Relaxed structures: MoSiC2

In MoSiC2, one Mo atom in 8 was replaced by Al, Ga or Sb. All runs used one cell of 32 atoms, in which the atoms and the lattice relaxed.

Al substituting for Mo in MoSiC2 (P-4m2), 1 in 8, relaxed in PBEsol (VASP):
{"group": "I-42m", "cell": {"a": 8.816, "c": 9.526}, "sites": [["Al", "2a", 0, 0, 0], ["C", "8i", 0.1233, 0.1233, 0.6399], ["C", "8i", 0.1276, 0.1276, 0.132], ["C", "16j", 0.1252, 0.3736, 0.3641], ["Mo", "2b", 0, 0, 0.5], ["Mo", "4c", 0, 0.5, 0], ["Mo", "8i", 0.2463, 0.2463, 0.5026], ["Si", "16j", 0.0033, 0.2496, 0.2472]]}

Ga substituting for Mo in MoSiC2 (P-4m2), 1 in 8, relaxed in PBEsol (VASP):
{"group": "I-42m", "cell": {"a": 8.813, "c": 9.545}, "sites": [["C", "8i", 0.1235, 0.1235, 0.6396], ["C", "8i", 0.1286, 0.1286, 0.134], ["C", "16j", 0.1256, 0.3742, 0.3641], ["Ga", "2a", 0, 0, 0], ["Mo", "2b", 0, 0, 0.5], ["Mo", "4c", 0, 0.5, 0], ["Mo", "8i", 0.2468, 0.2468, 0.5024], ["Si", "16j", 0.0031, 0.2501, 0.2484]]}

Sb substituting for Mo in MoSiC2 (P-4m2), 1 in 8, relaxed in PBEsol (VASP):
{"group": "I-42m", "cell": {"a": 8.823, "c": 9.656}, "sites": [["C", "8i", 0.122, 0.122, 0.6448], ["C", "8i", 0.1383, 0.1383, 0.1366], ["C", "16j", 0.1236, 0.3759, 0.3635], ["Mo", "2b", 0, 0, 0.5], ["Mo", "4c", 0, 0.5, 0], ["Mo", "8i", 0.2378, 0.2378, 0.4957], ["Sb", "2a", 0, 0, 0], ["Si", "16j", 0.002, 0.2508, 0.2494]]}
